Orthorhombic WAlS4 from first principles

WAlS4 was built from WAlO4 (Cmmm) by replacing O by S.

The DFT code relaxed the cell in PBEsol, with the DFT code's soft PAW datasets, plane waves to 420 eV, Gaussian smearing of 0.1 eV. A copy was also relaxed with the hybrid HSE06, the machine-learned potential MACE-MPA-0 and r2SCAN.

Computing times, on virtual CPUs of a shared AMD EPYC server
Method | k-points | One run
PBEsol | 7×7×11 | 30 s on 1 CPU
r2SCAN | 7×7×11 | 26 s on 1 CPU
HSE06 | 6×6×9 | 82 s on 4 CPUs
MACE-MPA-0 | n/a | under 1 s on 1 CPU
One run is the wall time to compute the 6-atom cell from scratch, at fixed geometry with those k-points, plus any analysis of its bands, orbitals and charges, which differs between methods.

The formation energy's elemental references include the S8 molecule. HSE06 tends to make a metal's bands too wide and its moments too large, so a GGA is often nearer to measurement. The density of states is a broadened average over interpolated bands, and can be 20% or more from the value at the Fermi level itself. The k-mesh alone can make changes of about 3% in the density of states, so its trend here is hardly resolved.

The crystal is orthorhombic (Cmmm). Its primitive cell in extended XYZ format, in Å:
6
Lattice="3.9463 0 4.1669 3.9463 0 -4.1669 0 3.3911 0" pbc="T T T"
S 1.569 1.696 0
S 6.323 1.696 0
S 3.946 0 1.673
S 3.946 0 -1.673
Al 0 0 0
W 3.946 1.696 0

Property | PBEsol | HSE06 | MACE-MPA-0 | r2SCAN
Formation energy (eV/atom) | −0.613 | −0.561 | −0.555 | −0.690
Volume per atom (Å³) | 18.59 | 18.92 | 19.21 | 19.05
Bulk modulus (GPa) | n/a | n/a | 59 | n/a
Density of states at E_F (states/eV per atom) | 0.59 | 0.44 | n/a | 0.57
Highest phonon at Γ (cm⁻¹) | 436 | 449 | 403 | 442

It has no band gap in PBEsol, and the states at the Fermi level are mainly W d and S p. It has none in HSE06 either.

At 0 K, PBEsol finds it unstable, with imaginary vibration at the zone centre (down to 138i cm⁻¹).